Relaxed structures: Sr2MnPt3Si4

The amount of Ga in Sr2MnPt3Si4 was varied, by putting it in place of one Si atom (site 3 of 3) in cells of 40, 20 and 10 atoms. In each cell the atoms and the lattice relaxed.

Sr2MnPt3Si4 (P-4m2), spin-polarized, relaxed in optB86b-vdW (VASP):
{"group": "P-4m2", "cell": {"a": 4.243, "c": 10.124}, "sites": [["Mn", "1a", 0, 0, 0], ["Pt", "1b", 0.5, 0.5, 0], ["Pt", "2g", 0, 0.5, 0.3784], ["Si", "1c", 0.5, 0.5, 0.5], ["Si", "1d", 0, 0, 0.5], ["Si", "2g", 0, 0.5, 0.127], ["Sr", "2g", 0, 0.5, 0.7481]]}

Sr2MnPt3Si4 (P-4m2), spin-polarized, relaxed in TM (VASP):
{"group": "P-4m2", "cell": {"a": 4.221, "c": 10.055}, "sites": [["Mn", "1a", 0, 0, 0], ["Pt", "1b", 0.5, 0.5, 0], ["Pt", "2g", 0, 0.5, 0.3791], ["Si", "1c", 0.5, 0.5, 0.5], ["Si", "1d", 0, 0, 0.5], ["Si", "2g", 0, 0.5, 0.1288], ["Sr", "2g", 0, 0.5, 0.747]]}

Sr2MnPt3Si4 (P-4m2), spin-polarized, relaxed in HSE06 (our DFT code) (doubtful):
{"group": "P-4m2", "cell": {"a": 4.273, "c": 10.151}, "sites": [["Mn", "1a", 0, 0, 0], ["Pt", "1b", 0.5, 0.5, 0], ["Pt", "2g", 0, 0.5, 0.3826], ["Si", "1c", 0.5, 0.5, 0.5], ["Si", "1d", 0, 0, 0.5], ["Si", "2g", 0, 0.5, 0.1352], ["Sr", "2g", 0, 0.5, 0.7448]]}

Sr2MnPt3Si4 (P-4m2), spin-polarized, relaxed in AM05 (SIESTA):
{"group": "P-4m2", "cell": {"a": 4.211, "c": 10.094}, "sites": [["Mn", "1a", 0, 0, 0], ["Pt", "1b", 0.5, 0.5, 0], ["Pt", "2g", 0, 0.5, 0.3776], ["Si", "1c", 0.5, 0.5, 0.5], ["Si", "1d", 0, 0, 0.5], ["Si", "2g", 0, 0.5, 0.1276], ["Sr", "2g", 0, 0.5, 0.7473]]}

Ga substituting for Si (site 3 of 3) in Sr2MnPt3Si4 (P-4m2), 6.25% Ga, spin-polarized, relaxed in PBEsol (our DFT code):
40
Lattice="8.4196 0 0 0 8.412 0 4.2098 -4.206 10.1149" pbc="T T T"
Pt 2.041 2.103 0.045
Pt 6.378 2.103 0.045
Mn 4.21 4.264 0.04
Mn 4.21 8.354 0.04
Si 2.089 -0.005 1.293
Si 6.331 -0.005 1.293
Si 2.089 4.211 1.293
Si 6.331 4.211 1.293
Sr 4.21 2.103 2.543
Sr 4.21 6.309 2.549
Sr 8.42 2.103 2.554
Sr 8.42 6.309 2.562
Pt 2.114 0.007 3.816
Pt 6.306 0.007 3.816
Pt 2.114 4.199 3.816
Pt 6.306 4.199 3.816
Si 8.42 0.033 5.036
Si 8.42 4.173 5.036
Si 2.14 6.309 5.041
Si 6.279 6.309 5.041
Si 4.21 -0.004 5.064
Si 6.318 2.103 5.062
Si 10.521 2.103 5.062
Si 4.21 4.21 5.064
Pt 8.42 -2.103 6.174
Pt 4.21 -2.103 6.316
Pt 4.21 2.103 6.297
Pt 8.42 2.103 6.309
Sr 6.318 -0.005 7.563
Sr 10.521 -0.005 7.563
Sr 6.318 4.211 7.563
Sr 10.521 4.211 7.563
Si 4.21 -2.103 8.831
Ga 8.42 -2.103 8.808
Si 4.21 2.103 8.819
Si 8.42 2.103 8.82
Mn 4.21 0.012 10.112
Pt 6.308 2.103 10.113
Pt 10.531 2.103 10.113
Mn 4.21 4.194 10.112

Ga substituting for Si (site 3 of 3) in Sr2MnPt3Si4 (P-4m2), 6.25% Ga, spin-polarized, relaxed in HSE06 (our DFT code) (doubtful):
40
Lattice="8.5577 0 0 0 8.5513 0 4.2789 -4.2757 10.2047" pbc="T T T"
Pt 2.054 2.138 0.049
Pt 6.504 2.138 0.049
Mn 4.279 4.352 0.04
Pt 2.135 6.413 0.001
Pt 6.423 6.413 0.001
Mn 4.279 8.475 0.04
Si 2.133 -0.003 1.387
Si 6.425 -0.003 1.387
Si 2.133 4.279 1.387
Si 6.425 4.279 1.387
Sr 4.279 2.138 2.596
Sr 8.558 2.138 2.608
Sr 4.279 6.414 2.612
Sr 8.558 6.413 2.607
Pt 2.143 0.003 3.908
Pt 6.415 0.003 3.908
Pt 2.143 4.273 3.908
Pt 6.415 4.273 3.908
Si 4.279 -0.017 5.101
Si 8.558 0.03 5.09
Si 6.428 2.138 5.099
Si 10.687 2.138 5.099
Si 8.558 4.246 5.09
Si 4.279 4.293 5.101
Si 2.178 6.413 5.093
Si 6.38 6.413 5.093
Pt 8.558 -2.138 6.19
Pt 4.279 -2.138 6.324
Pt 4.279 2.138 6.27
Pt 8.558 2.138 6.303
Sr 6.41 0.008 7.596
Sr 10.705 0.008 7.596
Sr 6.41 4.268 7.596
Sr 10.705 4.268 7.596
Si 4.279 -2.138 8.827
Ga 8.558 -2.138 8.828
Si 4.279 2.138 8.807
Si 8.558 2.138 8.794
Mn 4.279 0.018 10.203
Mn 4.279 4.258 10.203

Ga substituting for Si (site 3 of 3) in Sr2MnPt3Si4 (P-4m2), 12.5% Ga, spin-polarized, relaxed in PBEsol (our DFT code):
20
Lattice="4.2253 -4.2222 0 -4.2253 -4.2222 0 -4.2253 0 -10.125" pbc="T T T"
Mn -4.225 -4.178 -10.088
Pt -6.28 -2.111 -10.082
Pt -2.17 -2.111 -10.082
Mn -4.225 -0.044 -10.088
Si -6.338 -4.222 -8.828
Si -2.113 -4.222 -8.828
Sr -4.225 -6.333 -7.596
Sr -4.225 -2.111 -7.542
Pt -6.338 -4.222 -6.299
Pt -2.113 -4.222 -6.299
Si -2.156 -6.333 -5.077
Si -4.225 -4.265 -5.075
Si 0 -4.179 -5.075
Si -2.069 -2.111 -5.077
Pt 0 -6.333 -3.957
Pt 0 -2.111 -3.793
Sr -2.113 -4.222 -2.557
Sr 2.113 -4.222 -2.557
Ga 0 -6.333 -1.317
Si 0 -2.111 -1.284

Ga substituting for Si (site 3 of 3) in Sr2MnPt3Si4 (P-4m2), 12.5% Ga, spin-polarized, relaxed in HSE06 (our DFT code) (doubtful):
20
Lattice="4.2807 -4.2718 0 -4.2807 -4.2718 0 -4.2807 0 -10.2604" pbc="T T T"
Mn -4.281 -4.222 -10.219
Pt -6.343 -2.136 -10.213
Pt -2.219 -2.136 -10.213
Mn -4.281 -0.05 -10.219
Si -6.421 -4.272 -8.852
Si -2.14 -4.272 -8.852
Sr -4.281 -6.408 -7.669
Sr -4.281 -2.136 -7.597
Pt -6.421 -4.272 -6.34
Pt -2.14 -4.272 -6.34
Si -2.194 -6.408 -5.137
Si -4.281 -4.324 -5.142
Si 0 -4.219 -5.142
Si -2.087 -2.136 -5.137
Pt 0 -6.408 -4.066
Pt 0 -2.136 -3.885
Sr -2.14 -4.272 -2.636
Sr 2.14 -4.272 -2.636
Ga 0 -6.408 -1.418
Si 0 -2.136 -1.413

Ga substituting for Si (site 3 of 3) in Sr2MnPt3Si4 (P-4m2), 25% Ga, spin-polarized, relaxed in PBEsol (our DFT code):
10
Lattice="0 -4.2129 0 4.2206 0 0 0 0 10.2502" pbc="T T T"
Pt 2.11 -2.106 0.097
Mn 0 0 0.073
Si 2.11 0 1.334
Sr 0 -2.106 2.597
Pt 2.11 0 3.869
Si 2.11 -2.106 5.096
Si 0 0 5.092
Pt 0 -2.106 6.282
Sr 2.11 0 7.651
Ga 0 -2.106 8.91

Ga substituting for Si (site 3 of 3) in Sr2MnPt3Si4 (P-4m2), 25% Ga, spin-polarized, relaxed in optB86b-vdW (VASP):
10
Lattice="0 -4.2619 0 4.2686 0 0 0 0 10.2556" pbc="T T T"
Pt 2.134 -2.131 0.096
Mn 0 0 0.069
Si 2.134 0 1.323
Sr 0 -2.131 2.596
Pt 2.134 0 3.879
Si 2.134 -2.131 5.101
Si 0 0 5.096
Pt 0 -2.131 6.279
Sr 2.134 0 7.659
Ga 0 -2.131 8.923

Ga substituting for Si (site 3 of 3) in Sr2MnPt3Si4 (P-4m2), 25% Ga, spin-polarized, relaxed in TM (VASP):
10
Lattice="0 -4.2246 0 4.2338 0 0 0 0 10.2562" pbc="T T T"
Pt 2.117 -2.112 0.094
Mn 0 0 0.072
Si 2.117 0 1.359
Sr 0 -2.112 2.613
Pt 2.117 0 3.889
Si 2.117 -2.112 5.102
Si 0 0 5.098
Pt 0 -2.112 6.275
Sr 2.117 0 7.638
Ga 0 -2.112 8.886

Ga substituting for Si (site 3 of 3) in Sr2MnPt3Si4 (P-4m2), 25% Ga, spin-polarized, relaxed in HSE06 (our DFT code) (doubtful):
10
Lattice="0 -4.2919 0 4.3151 0 0 0 0 10.2911" pbc="T T T"
Pt 2.158 -2.146 0.108
Mn 0 0 0.077
Si 2.158 0 1.419
Sr 0 -2.146 2.65
Pt 2.158 0 3.939
Si 2.158 -2.146 5.126
Si 0 0 5.12
Pt 0 -2.146 6.248
Sr 2.158 0 7.62
Ga 0 -2.146 8.859

Ga substituting for Si (site 3 of 3) in Sr2MnPt3Si4 (P-4m2), 25% Ga, spin-polarized, relaxed in AM05 (SIESTA):
10
Lattice="0 -4.2293 0 4.2364 0 0 0 0 10.2453" pbc="T T T"
Pt 2.118 -2.115 0.098
Mn 0 0 0.076
Si 2.118 0 1.336
Sr 0 -2.115 2.603
Pt 2.118 0 3.87
Si 2.118 -2.115 5.094
Si 0 0 5.09
Pt 0 -2.115 6.277
Sr 2.118 0 7.638
Ga 0 -2.115 8.899
